Relaxed structures: CdZrO3

In CdZrO3, a fraction x of the Zr atoms was replaced by Hf. Every composition used one cell of 10 atoms with 2 of these sites, and the atoms and the lattice relaxed.

CdZrO3 (R32), relaxed in PBE (VASP):
{"group": "R32", "cell": {"a": 5.653, "c": 14.9}, "sites": [["Cd", "6c", 0, 0, 0.3864], ["O", "9d", 0, 0.7304, 0], ["O", "9e", 0, 0.3406, 0.5], ["Zr", "6c", 0, 0, 0.1048]]}
